Tetragonal HgZnCrO4 from first principles

The starting structure is that of Zn2TiO4 (P4322), with Ti replaced by Cr, and the Zn on one of its sites replaced by Hg.

Method
VASP relaxed the atoms and the lattice in PBE+U, with PBE PAW potentials (O, Cr_pv, Zn, Hg), a 520 eV cutoff, Gaussian smearing of 0.05 eV, U = 3.7 eV on Cr d and 4×4×3 k-points along the computed cell's own vectors. r2SCAN was run once at that geometry, with no U, from the same starting spins. Its potential for Cr has the 3p shell in the core. The spins are collinear and spin–orbit coupling is left out, so no moment has an orbital part. An atom's moment is the part within a sphere round it, so the atoms' moments needn't add up to the cell's. In a test, such moments on V to Ni lay typically 0.2 to 0.4 μB from measured ordered moments. In a test, a search of spin orders like the one below ended with antiparallel spins for three in four known antiferromagnets, and with parallel ones for seven in eight ferromagnets.

Computing times, on virtual CPUs of a shared Intel Xeon server
Method | k-points | Work | Runs | Total CPU time
PBE+U (VASP) | 4×4×3 | 1 cell of 28 atoms, relaxed | 5 | 3.4 h
r2SCAN (VASP) | 4×4×3 | 1 cell of 28 atoms, fixed geometry | 1 | 62 min
A total includes any relaxation, mostly from another method's geometry, and further runs for band edges, spin states, other properties or references, whose cells and meshes can differ.

The PBE+U formation energy is against the pure elements, each relaxed by the same method but with no U on Cr. It includes the fitted corrections of Wang et al. (2021) that the Materials Project uses: −0.687 eV for each O and −1.999 eV for each Cr. In a test on known compounds, such values lay typically 0.05 eV per atom from measured enthalpies, and over 0.18 in one case of ten. It doesn't show whether the crystal is stable against other compounds.

Structure
The crystal is tetragonal (P4322). Its 28-atom cell in JSON:
{"lattice_angstrom": [[6.2596, 0.0, 0.0], [0.0, 6.2596, 0.0], [0.0, 0.0, 8.8731]], "species": ["O", "O", "O", "O", "O", "O", "O", "O", "O", "O", "O", "O", "O", "O", "O", "O", "Cr", "Cr", "Cr", "Cr", "Zn", "Zn", "Zn", "Zn", "Hg", "Hg", "Hg", "Hg"], "fractional": [[0.5214, 0.7228, 0.7255], [0.5214, 0.2772, 0.7745], [0.7233, 0.947, 0.5197], [0.7233, 0.053, 0.9803], [0.7228, 0.5214, 0.5245], [0.7228, 0.4786, 0.9755], [0.947, 0.7233, 0.7303], [0.947, 0.2767, 0.7697], [0.053, 0.7233, 0.2697], [0.053, 0.2767, 0.2303], [0.2772, 0.5214, 0.4755], [0.2772, 0.4786, 0.0245], [0.2767, 0.947, 0.4803], [0.2767, 0.053, 0.0197], [0.4786, 0.7228, 0.2745], [0.4786, 0.2772, 0.2255], [0.2708, 0.5, 0.25], [0.5, 0.7292, 0.5], [0.5, 0.2708, 0.0], [0.7292, 0.5, 0.75], [0.0, 0.2624, 0.0], [0.0, 0.7376, 0.5], [0.2624, 0.0, 0.25], [0.7376, 0.0, 0.75], [0.2251, 0.2251, 0.625], [0.2251, 0.7749, 0.875], [0.7749, 0.2251, 0.375], [0.7749, 0.7749, 0.125]]}

Spin moments in μB, in the same order of atoms:
PBE+U: −0.07 −0.07 −0.06 −0.06 −0.07 −0.07 −0.06 −0.06 −0.06 −0.06 −0.07 −0.07 −0.06 −0.06 −0.07 −0.07 2.25 2.25 2.25 2.25 0.00 0.00 0.00 0.00 0.00 0.00 0.00 0.00
r2SCAN: −0.06 −0.06 −0.06 −0.06 −0.06 −0.06 −0.06 −0.06 −0.06 −0.06 −0.06 −0.06 −0.06 −0.06 −0.06 −0.06 2.20 2.20 2.20 2.20 0.00 0.00 0.00 0.00 0.00 0.00 0.00 0.00

Results
Property | Method and value
Net spin moment of the 28-atom cell | PBE+U gives 8.00 μB, r2SCAN gives 8.01 μB
Formation energy | PBE+U gives −1.491 eV/atom
Volume | PBE+U gives 12.42 Å³ per atom

In PBE+U the state given has parallel spins, and a gap at the computed k-points. Its spins started with sizes of 4 μB on Cr. The crystal was first relaxed from a start with parallel spins, and two other patterns of signs were then tried at that geometry. The first state is the one given. The nearest other had antiparallel spins that don't cancel, with a net moment of 4.00 μB for this cell, and lay 13 meV per atom of Cr above it. An order that wasn't tried may lie lower. The relaxation kept the symmetry of the atoms and their starting spins. Any distortions of under 0.02 Å were then averaged out.